Relaxed structures: Ta3Pt4

In Ta3Pt4, every Ta atom was replaced by V, Nb or Hf. Each began in the structure of Ta3Pt4, and the atoms and the lattice relaxed within its symmetry.

Ta3Pt4 (I4/mmm), relaxed in PBEsol (VASP):
{"group": "I4/mmm", "cell": {"a": 3.353, "c": 20.204}, "sites": [["Pt", "4e", 0, 0, 0.1436], ["Pt", "4e", 0, 0, 0.4322], ["Ta", "2a", 0, 0, 0], ["Ta", "4e", 0, 0, 0.2934]]}

V3Pt4 (I4/mmm), unstable to distortion according to a learned potential, relaxed in PBEsol (VASP):
{"group": "I4/mmm", "cell": {"a": 3.214, "c": 19.429}, "sites": [["Pt", "4e", 0, 0, 0.1499], ["Pt", "4e", 0, 0, 0.4312], ["V", "2a", 0, 0, 0], ["V", "4e", 0, 0, 0.2897]]}

Nb3Pt4 (I4/mmm), relaxed in PBEsol (VASP):
{"group": "I4/mmm", "cell": {"a": 3.36, "c": 20.14}, "sites": [["Nb", "2a", 0, 0, 0], ["Nb", "4e", 0, 0, 0.2936], ["Pt", "4e", 0, 0, 0.1436], ["Pt", "4e", 0, 0, 0.4318]]}

Hf3Pt4 (I4/mmm), relaxed in PBEsol (VASP):
{"group": "I4/mmm", "cell": {"a": 3.471, "c": 20.484}, "sites": [["Hf", "2a", 0, 0, 0], ["Hf", "4e", 0, 0, 0.2996], ["Pt", "4e", 0, 0, 0.1467], ["Pt", "4e", 0, 0, 0.4333]]}

Hf3Pt4 (I4/mmm), held on the lattice of Ta3Pt4, relaxed in r2SCAN (VASP):
{"group": "I4/mmm", "cell": {"a": 3.368, "c": 20.386}, "sites": [["Hf", "2a", 0, 0, 0], ["Hf", "4e", 0, 0, 0.2973], ["Pt", "4e", 0, 0, 0.1461], ["Pt", "4e", 0, 0, 0.4328]]}

Hf3Pt4 (I4/mmm), held on the lattice of Ta3Pt4, relaxed in PBEsol (VASP):
{"group": "I4/mmm", "cell": {"a": 3.353, "c": 20.204}, "sites": [["Hf", "2a", 0, 0, 0], ["Hf", "4e", 0, 0, 0.296], ["Pt", "4e", 0, 0, 0.1455], ["Pt", "4e", 0, 0, 0.4324]]}
